Crystal record: LaPdP (P-6m2)

This crystal was modelled from LaRhP (P-6m2) by replacing Rh by Pd.

Method
The geometry is from r2SCAN (our DFT code, 500 eV cutoff) under symmetry constraints. Values from PBEsol (our DFT code) follow a separate relaxation.

Computing times, on virtual CPUs of a shared AMD EPYC server
Method | k-points | One run
r2SCAN (our DFT code) | 11×11×10 | 31 s on 1 CPU
PBEsol (our DFT code) | 11×11×10 | 25 s on 1 CPU
TPSS (VASP) | 11×11×10 | not given
r2SCAN-L (VASP) | 11×11×10 | not given
HSE06 (our DFT code) | 9×9×8 | 43 s on 4 CPUs
HSE03+SOC (our DFT code) | 9×9×8 | 3.7 min on 8 CPUs
RPA@r2SCAN (VASP) | n/a | not given
One run is the wall time to compute the 3-atom cell from scratch, at fixed geometry with those k-points, plus any analysis of its bands, orbitals and charges, which differs between methods. The RPA's time for a cell covers about twenty starts of its program, on the primitive cell and several k-meshes, which count as one run.

The formation energy's elemental references include orthorhombic P. The plasma energy is the unscreened one, from the bands' slopes on the Fermi surface, which was sampled on a fine grid of its own, and not on the k-mesh. It is not the plasmon's energy, which is shifted by transitions between bands. Among metals that have been measured, Drude fits to optical data mostly come within 10% of such values for simple and noble metals. They are up to about 40% lower for transition metals and their compounds, and lower still for strongly correlated ones. The mean over directions is a root mean square. The resistivity is only the part that phonons cause in a perfect, ordered crystal, by the Boltzmann equation with harmonic phonons and no thermal expansion. In tests, half of 74 compounds measured 1.1 to 2 times r2SCAN's value, or 1.2 to 2.1 times PBEsol's, in part from their defects. A quarter measured more, carbides often several times as much, and a few about a third less than was computed. The mean over directions is the inverse of the mean conductivity, and is near a polycrystal's value.

Structure
The crystal is hexagonal (P-6m2). Its primitive cell in extended XYZ format, in Å:
3
Lattice="4.2619 0 0 -2.131 3.6909 0 0 0 4.0384" pbc="T T T"
P 2.131 1.23 2.019
Pd 0 2.461 2.019
La 0 0 0

Stability
At 0 K, r2SCAN finds no imaginary vibration in a supercell of 144 atoms. The RPA's numerical error is about 5 meV per atom in a crystal with a clear gap and 15 in one without, or at times three times that, so it doesn't resolve smaller differences. In RPA@r2SCAN (VASP), at the r2SCAN geometry, this crystal's formation energy from the elements is −1.342 eV/atom.

Properties
Property | r2SCAN | PBEsol
Formation energy (eV/atom) | −1.435 | −1.332
Volume per atom (Å³) | 21.18 | 20.44
Resistivity from phonons at 300 K (mean over directions), in μΩ cm | n/a | 53.5
Drude plasma energy (mean over directions), in eV | 2.11 | 2.46

It has no band gap in r2SCAN. It has none in HSE06 or HSE03+SOC either.